Relaxed structures: HfZr6C2N5

In HfZr6C2N5, one C atom in 4 (next to 2 Hf and 4 Zr) was replaced by B or O. All runs used one cell of 28 atoms, in which the atoms and the lattice relaxed.

HfZr6C2N5 (Imm2), relaxed in r2SCAN+D3(BJ):
{"group": "Imm2", "cell": {"a": 3.253, "b": 4.591, "c": 22.787}, "sites": [["C", "2b", 0, 0.5, 0.2855], ["C", "2b", 0, 0.5, 0.5718], ["Hf", "2a", 0, 0, 0.2864], ["N", "2b", 0, 0.5, 0.1428], ["N", "2b", 0, 0.5, 0.4285], ["N", "2b", 0, 0.5, 0.7162], ["N", "2b", 0, 0.5, 0.8564], ["N", "2b", 0, 0.5, 0.9988], ["Zr", "2a", 0, 0, 0.0009], ["Zr", "2a", 0, 0, 0.142], ["Zr", "2a", 0, 0, 0.4284], ["Zr", "2a", 0, 0, 0.5708], ["Zr", "2a", 0, 0, 0.7153], ["Zr", "2a", 0, 0, 0.8562]]}

B substituting for C (next to 2 Hf and 4 Zr) in HfZr6C2N5 (Imm2), 1 in 4, relaxed in r2SCAN:
28
Lattice="-3.2733 4.6177 0 -3.2728 -4.6174 0 1.6364 2.3087 11.4642" pbc="T T T"
N -3.273 0 0.031
N 0 0 0.031
N -1.636 -2.309 1.624
Zr -4.91 0 1.638
Zr -1.636 0 1.638
N -1.637 2.309 1.62
Zr -3.282 -2.308 3.276
N -3.273 0 3.276
N 0 0 3.277
Zr -3.264 2.309 3.276
B -1.636 -2.309 4.914
Hf -4.91 -0.013 4.901
Hf -1.636 0.013 4.901
C -1.637 2.309 4.916
N -3.273 0 6.523
N 0 0 6.523
Zr -3.264 2.308 6.548
Zr -0.009 2.309 6.548
N -1.636 -2.309 8.206
Zr -1.636 -0.002 8.21
N -1.637 2.309 8.21
Zr -1.637 4.62 8.21
C -3.273 0 9.818
C 0 0 9.817
Zr -3.275 2.31 9.846
Zr 0.001 2.308 9.846
Zr -1.635 0.001 11.439
Zr -1.638 4.617 11.439

B substituting for C (next to 2 Hf and 4 Zr) in HfZr6C2N5 (Imm2), 1 in 4, relaxed in PBEsol:
28
Lattice="-3.2495 4.5836 0 -3.249 -4.5833 0 1.6245 2.2916 11.3728" pbc="T T T"
N -3.249 0 0.024
N 0 0 0.024
N -1.625 -2.292 1.613
Zr -4.874 0.002 1.625
Zr -1.625 -0.002 1.625
N -1.625 2.292 1.607
Zr -3.262 -2.291 3.239
Zr -3.236 2.292 3.239
N -3.249 0 3.251
N 0 0 3.252
B -1.625 -2.292 4.875
Hf -4.874 -0.02 4.861
Hf -1.625 0.021 4.861
C -1.625 2.292 4.876
N -3.249 0 6.473
N 0 0 6.473
Zr -3.236 2.292 6.508
Zr -0.013 2.292 6.508
N -1.625 -2.292 8.141
Zr -1.625 -0.004 8.135
N -1.625 2.292 8.146
Zr -1.625 4.587 8.135
C -3.249 0 9.741
C 0 0 9.741
Zr -3.251 2.292 9.768
Zr 0.001 2.291 9.768
Zr -1.623 0.001 11.354
Zr -1.626 4.583 11.354

B substituting for C (next to 2 Hf and 4 Zr) in HfZr6C2N5 (Imm2), 1 in 4, relaxed in r2SCAN+D3(BJ):
28
Lattice="-3.262 4.6022 0 -3.2615 -4.6018 0 1.6307 2.3009 11.424" pbc="T T T"
N -3.262 0 0.03
N 0 0 0.03
N -1.631 -2.301 1.619
Zr -4.893 0 1.632
Zr -1.631 0 1.632
N -1.631 2.301 1.614
Zr -3.271 -2.301 3.264
N -3.262 0 3.265
N 0 0 3.265
Zr -3.252 2.301 3.264
B -1.631 -2.301 4.897
Hf -4.893 -0.013 4.883
Hf -1.631 0.013 4.883
C -1.631 2.301 4.899
N -3.262 0 6.501
N 0 0 6.501
Zr -3.253 2.301 6.526
Zr -0.009 2.301 6.526
N -1.631 -2.301 8.177
Zr -1.631 -0.002 8.179
N -1.631 2.301 8.182
Zr -1.631 4.604 8.179
C -3.262 0 9.783
C 0 0 9.783
Zr -3.263 2.302 9.812
Zr 0.001 2.3 9.812
Zr -1.629 0.001 11.4
Zr -1.633 4.602 11.4

O substituting for C (next to 2 Hf and 4 Zr) in HfZr6C2N5 (Imm2), 1 in 4, relaxed in r2SCAN:
28
Lattice="-3.2578 4.6116 0 -3.2589 -4.6124 0 1.6295 2.3062 11.3957" pbc="T T T"
N -3.258 0 0.025
N 0 0 0.019
N -1.629 -2.306 1.649
Zr -4.888 0.029 1.648
Zr -1.629 -0.03 1.648
N -1.629 2.306 1.641
Zr -3.319 -2.307 3.237
Zr -3.198 2.306 3.237
N -3.258 0 3.298
N 0 0 3.298
O -1.629 -2.306 4.888
Hf -4.887 -0.123 4.864
Hf -1.629 0.122 4.864
C -1.629 2.306 4.888
N -3.258 0 6.438
N 0 0 6.441
Zr -3.198 2.306 6.536
Zr -0.06 2.305 6.536
N -1.629 -2.306 8.127
N -1.629 2.306 8.129
Zr -1.629 -0.033 8.152
Zr -1.629 4.644 8.152
C -3.258 0 9.763
C 0 0 9.77
Zr -3.248 2.301 9.766
Zr -0.01 2.311 9.766
Zr -1.637 0.002 11.379
Zr -1.62 4.609 11.379

O substituting for C (next to 2 Hf and 4 Zr) in HfZr6C2N5 (Imm2), 1 in 4, relaxed in PBEsol:
28
Lattice="-3.2339 4.5759 0 -3.2351 -4.5767 0 1.6175 2.2884 11.3101" pbc="T T T"
N -3.234 0 0.02
N 0 0 0.014
N -1.618 -2.288 1.631
Zr -4.852 0.023 1.635
Zr -1.617 -0.024 1.635
N -1.617 2.288 1.631
Zr -3.283 -2.288 3.208
Zr -3.186 2.287 3.208
N -3.234 0 3.268
N 0 0 3.267
Hf -4.852 -0.105 4.828
Hf -1.617 0.104 4.828
O -1.618 -2.288 4.854
C -1.617 2.288 4.85
N -3.234 0 6.398
N 0 0 6.4
Zr -3.184 2.287 6.492
Zr -0.05 2.289 6.492
N -1.618 -2.288 8.072
Zr -1.617 -0.027 8.082
N -1.617 2.288 8.069
Zr -1.617 4.603 8.082
C -3.234 0 9.691
C 0 0 9.698
Zr -3.226 2.285 9.692
Zr -0.008 2.291 9.692
Zr -1.624 0.001 11.303
Zr -1.61 4.575 11.303

O substituting for C (next to 2 Hf and 4 Zr) in HfZr6C2N5 (Imm2), 1 in 4, relaxed in r2SCAN+D3(BJ):
28
Lattice="-3.2468 4.5951 0 -3.2479 -4.5959 0 1.624 2.2979 11.3566" pbc="T T T"
N -3.247 0 0.025
N 0 0 0.019
N -1.624 -2.298 1.642
Zr -4.871 0.028 1.642
Zr -1.624 -0.028 1.642
N -1.623 2.298 1.635
Zr -3.305 -2.298 3.226
Zr -3.189 2.297 3.226
N -3.247 0 3.287
N 0 0 3.286
Hf -4.871 -0.118 4.847
Hf -1.624 0.118 4.847
O -1.624 -2.298 4.871
C -1.623 2.298 4.872
N -3.247 0 6.418
N 0 0 6.42
Zr -3.189 2.297 6.513
Zr -0.058 2.298 6.513
N -1.624 -2.298 8.099
Zr -1.624 -0.03 8.122
N -1.623 2.298 8.101
Zr -1.623 4.625 8.122
C -3.247 0 9.73
C 0 0 9.737
Zr -3.238 2.293 9.733
Zr -0.009 2.302 9.733
Zr -1.632 0.002 11.342
Zr -1.615 4.593 11.342
